Orthorhombic PdNi2C2 from first principles

The starting structure is that of Cr2IrB2 (Cmcm), with Cr replaced by Ni, B replaced by C, and Ir replaced by Pd.

VASP relaxed the atoms and the lattice in PBE, with PBE PAW potentials (C, Ni_pv, Pd), a 520 eV cutoff, Gaussian smearing of 0.1 eV and 10×10×2 k-points along the computed cell's own vectors. The spins are collinear and spin–orbit coupling is left out, so no moment has an orbital part. An atom's moment is the part within a sphere round it, so the atoms' moments needn't add up to the cell's.

Computing times, on virtual CPUs of a shared Intel Xeon server
Method | k-points | Work | Runs | Total CPU time
PBE (VASP) | 10×10×2 | 1 cell of 20 atoms, relaxed | 7 | 10 h
A total includes any relaxation, mostly from another method's geometry, and further runs for band edges, spin states, other properties or references, whose cells and meshes can differ.

The atoms moved far, or the cell changed much in shape, as it relaxed. So its bonds may not be those of the starting structure. The PBE formation energy is against the pure elements, each relaxed by the same method, and has no fitted corrections. In a test on known compounds, such values lay typically 0.05 eV per atom from measured enthalpies, and over 0.18 in one case of ten.

The crystal is orthorhombic, Cmcm (No. 63), with a = 2.685 Å, b = 10.565 Å, c = 14.925 Å. These and the sites are of the conventional cell, and the computed one has 20 atoms.

Element | Site | Position | Spin moment in PBE (μB)
C | 8f | 0, 0.1719, 0.1612 | 0.00
C | 8f | 0, 0.3059, 0.1582 | 0.00
Ni | 8f | 0, 0.1225, 0.5846 | 0.00
Ni | 4c | 0, 0.1326, 3/4 | 0.00
Ni | 4c | 0, 0.6058, 1/4 | 0.00
Pd | 8f | 0, 0.5960, 0.0693 | 0.00

Property | Method and value
Net spin moment of the 20-atom cell | PBE gives 0.00 μB
Formation energy | PBE gives 0.456 eV/atom
Volume | PBE gives 10.58 Å³ per atom

In PBE the state given has no atom with a moment of 0.1 μB or more, and no gap or one of under 0.1 eV. Its spins started with sizes of 1.5 μB on Ni. The crystal was first relaxed from a start with parallel spins, and two other patterns of signs were then tried at that geometry. Both ended with much the same moments as the first. An order that wasn't tried may lie lower. The relaxation kept the symmetry of the atoms and their starting spins. Any distortions of under 0.02 Å were then averaged out.

As the formation energy is positive, the crystal is unstable against its elements in this method.